Relaxed structures: DyPdBi

In DyPdBi, every Dy atom was replaced by Er or Lu. Each began in the structure of DyPdBi, and the atoms and the lattice relaxed within its symmetry.

DyPdBi (F-43m), spin-polarized, not the ground state, relaxed in optB86b-vdW+U (VASP):
{"group": "F-43m", "cell": {"a": 6.698}, "sites": [["Bi", "4b", 0, 0, 0.5], ["Dy", "4a", 0, 0, 0], ["Pd", "4c", 0.25, 0.25, 0.25]]}

DyPdBi (F-43m), spin-polarized, not the ground state, relaxed in HSEsol (our DFT code):
{"group": "F-43m", "cell": {"a": 6.608}, "sites": [["Bi", "4b", 0, 0, 0.5], ["Dy", "4a", 0, 0, 0], ["Pd", "4c", 0.25, 0.25, 0.25]]}

DyPdBi (F-43m), spin-polarized, not the ground state, relaxed in HSE06 (our DFT code):
{"group": "F-43m", "cell": {"a": 6.683}, "sites": [["Bi", "4b", 0, 0, 0.5], ["Dy", "4a", 0, 0, 0], ["Pd", "4c", 0.25, 0.25, 0.25]]}

ErPdBi (F-43m), spin-polarized, relaxed in HSE06 (our DFT code):
{"group": "F-43m", "cell": {"a": 6.649}, "sites": [["Bi", "4b", 0, 0, 0.5], ["Er", "4a", 0, 0, 0], ["Pd", "4c", 0.25, 0.25, 0.25]]}

LuPdBi (F-43m), relaxed in optB86b-vdW+U (VASP):
{"group": "F-43m", "cell": {"a": 6.604}, "sites": [["Bi", "4b", 0, 0, 0.5], ["Lu", "4a", 0, 0, 0], ["Pd", "4c", 0.25, 0.25, 0.25]]}

LuPdBi (F-43m), relaxed in HSEsol (our DFT code):
{"group": "F-43m", "cell": {"a": 6.545}, "sites": [["Bi", "4b", 0, 0, 0.5], ["Lu", "4a", 0, 0, 0], ["Pd", "4c", 0.25, 0.25, 0.25]]}

LuPdBi (F-43m), relaxed in HSE06 (our DFT code):
{"group": "F-43m", "cell": {"a": 6.614}, "sites": [["Bi", "4b", 0, 0, 0.5], ["Lu", "4a", 0, 0, 0], ["Pd", "4c", 0.25, 0.25, 0.25]]}
